Relaxed structures: RbAlGeO4

In RbAlGeO4, a fraction x of the Rb atoms was replaced by K. Every composition used one cell of 14 atoms with 2 of these sites, and the atoms and the lattice relaxed.

RbAlGeO4 (P63), relaxed in revPBE+D3(BJ) (CP2K):
{"group": "P6_3", "cell": {"a": 5.358, "c": 9.135}, "sites": [["Al", "2b", "1/3", "2/3", 0.0505], ["Ge", "2b", "1/3", "2/3", 0.4338], ["O", "2b", "1/3", "2/3", 0.2415], ["O", "6c", 0.0008, 0.6213, 0.9916], ["Rb", "2a", 0, 0, 0.2401]]}

KRbAl2Ge2O8 (P3), relaxed in revPBE+D3(BJ) (CP2K):
{"group": "P3", "cell": {"a": 5.303, "c": 9.109}, "sites": [["Al", "1b", "1/3", "2/3", 0.0496], ["Al", "1c", "2/3", "1/3", 0.551], ["Ge", "1b", "1/3", "2/3", 0.4349], ["Ge", "1c", "2/3", "1/3", 0.9331], ["K", "1a", 0, 0, 0.7398], ["O", "1b", "1/3", "2/3", 0.2416], ["O", "1c", "2/3", "1/3", 0.7413], ["O", "3d", 0.0016, 0.63, 0.9898], ["O", "3d", 0.3705, 0.0001, 0.4935], ["Rb", "1a", 0, 0, 0.2401]]}

KAlGeO4 (P63), unstable to distortion according to a learned potential, relaxed in revPBE+D3(BJ) (CP2K):
{"group": "P6_3", "cell": {"a": 5.246, "c": 9.074}, "sites": [["Al", "2b", "1/3", "2/3", 0.05], ["Ge", "2b", "1/3", "2/3", 0.4344], ["K", "2a", 0, 0, 0.2399], ["O", "2b", "1/3", "2/3", 0.2414], ["O", "6c", 0.0009, 0.6383, 0.9916]]}
